Relaxed structures: BaCoTe2O8

Films of BaCoTe2O8 were cut with (100) or (110) faces. Each has the bulk's composition, and bare surfaces. Indices refer to the conventional cell of the ordered crystal (C2/m). The in-plane lattice was held at the bulk's, and all atoms relaxed.

BaCoTe2O8 (C2/m), spin-polarized, relaxed in HSE06:
{"group": "C2/m", "cell": {"a": 8.725, "b": 5.847, "c": 7.94, "beta": 94.11}, "sites": [["Ba", "2a", 0, 0, 0], ["Co", "2c", 0, 0, 0.5], ["O", "4i", 0.2041, 0.5, 0.0889], ["O", "4i", 0.2298, 0, 0.5243], ["O", "8j", 0.0111, 0.2457, 0.3], ["Te", "4i", 0.1313, 0.5, 0.2965]]}

BaCoTe2O8 (C2/m), spin-polarized, relaxed in r2SCAN+rVV10:
{"group": "C2/m", "cell": {"a": 8.272, "b": 5.821, "c": 7.849, "beta": 96.29}, "sites": [["Ba", "2a", 0, 0, 0], ["Co", "2c", 0, 0, 0.5], ["O", "4i", 0.1869, 0.5, 0.0843], ["O", "4i", 0.2366, 0, 0.5118], ["O", "8j", 0.0102, 0.2413, 0.701], ["Te", "4i", 0.1166, 0.5, 0.2967]]}

The (100) surface of BaCoTe2O8 (C2/m), 8.5 Å film, spin-polarized, relaxed in HSE06:
24
Lattice="7.9428 0 0 0 5.8462 0 0 0 21.0157" pbc="T T F"
O 4.429 2.923 6.746
O 0.874 0 7.178
Te 2.696 0 7.211
Co 4.263 2.923 8.316
O 2.857 1.496 8.357
Ba 0.415 2.923 8.359
O 2.857 4.35 8.357
O 5.867 1.492 8.518
O 5.867 4.354 8.518
Te 5.97 0 9.56
O 7.644 0 10.228
O 4.3 2.923 10.241
O 4.624 0 10.775
O 1.28 2.923 10.788
Te 2.954 2.923 11.455
O 3.057 1.431 12.497
O 3.057 4.415 12.497
Ba 0.566 0 12.657
Co 4.661 0 12.699
O 6.067 1.427 12.658
O 6.067 4.42 12.658
O 0.106 2.923 13.838
Te 6.228 2.923 13.804
O 4.495 0 14.269

The (100) surface of BaCoTe2O8 (C2/m), 8.5 Å film, spin-polarized, relaxed in PBEsol:
24
Lattice="7.7742 0 0 0 5.8275 0 0 0 21.0157" pbc="T T F"
O 4.194 2.914 6.76
O 0.822 0 7.217
Te 2.658 0 7.319
Ba 0.386 2.914 8.405
Co 4.157 2.914 8.369
O 2.759 1.505 8.504
O 5.718 1.512 8.47
O 2.759 4.322 8.504
O 5.718 4.315 8.47
Te 5.815 0 9.537
O 7.523 0 10.175
O 4.315 2.914 10.27
O 4.419 0 10.746
O 1.212 2.914 10.841
Te 2.92 2.914 11.478
O 3.016 1.401 12.546
O 5.975 1.408 12.511
O 3.016 4.426 12.546
O 5.975 4.419 12.511
Ba 0.574 0 12.61
Co 4.577 0 12.646
Te 6.076 2.914 13.697
O 0.138 2.914 13.798
O 4.54 0 14.255

The (100) surface of BaCoTe2O8 (C2/m), 8.5 Å film, spin-polarized, relaxed in r2SCAN:
24
Lattice="7.9087 0 0 0 5.8299 0 0 0 21.0157" pbc="T T F"
O 4.294 2.915 6.754
O 0.838 0 7.244
Te 2.67 0 7.292
Ba 0.38 2.915 8.401
Co 4.22 2.915 8.351
O 2.813 1.492 8.465
O 5.807 1.499 8.484
O 2.813 4.338 8.465
O 5.807 4.331 8.484
Te 5.918 0 9.538
O 7.616 0 10.171
O 4.337 2.915 10.266
O 4.548 0 10.75
O 1.269 2.915 10.844
Te 2.968 2.915 11.478
O 3.078 1.416 12.532
O 3.078 4.414 12.532
Ba 0.597 0 12.615
O 6.073 1.423 12.55
O 6.073 4.407 12.55
Co 4.665 0 12.665
Te 6.215 2.915 13.723
O 0.138 2.915 13.772
O 4.592 0 14.261

The (100) surface of BaCoTe2O8 (C2/m), 8.5 Å film, spin-polarized, relaxed in r2SCAN+rVV10:
24
Lattice="7.8471 0 0 0 5.8214 0 0 0 21.0157" pbc="T T F"
O 4.185 2.911 6.781
O 0.808 0 7.279
Te 2.638 0 7.358
Ba 0.357 2.911 8.429
Co 4.166 2.911 8.38
O 2.767 1.488 8.539
O 5.745 1.498 8.473
O 2.767 4.334 8.539
O 5.745 4.324 8.473
Te 5.865 0 9.528
O 7.568 0 10.146
O 4.33 2.911 10.285
O 4.486 0 10.731
O 1.248 2.911 10.869
Te 2.951 2.911 11.488
O 3.071 1.413 12.543
O 6.049 1.423 12.477
O 3.071 4.408 12.543
O 6.049 4.398 12.477
Ba 0.612 0 12.587
Co 4.65 0 12.636
O 0.161 2.911 13.737
Te 6.178 2.911 13.658
O 4.631 0 14.235
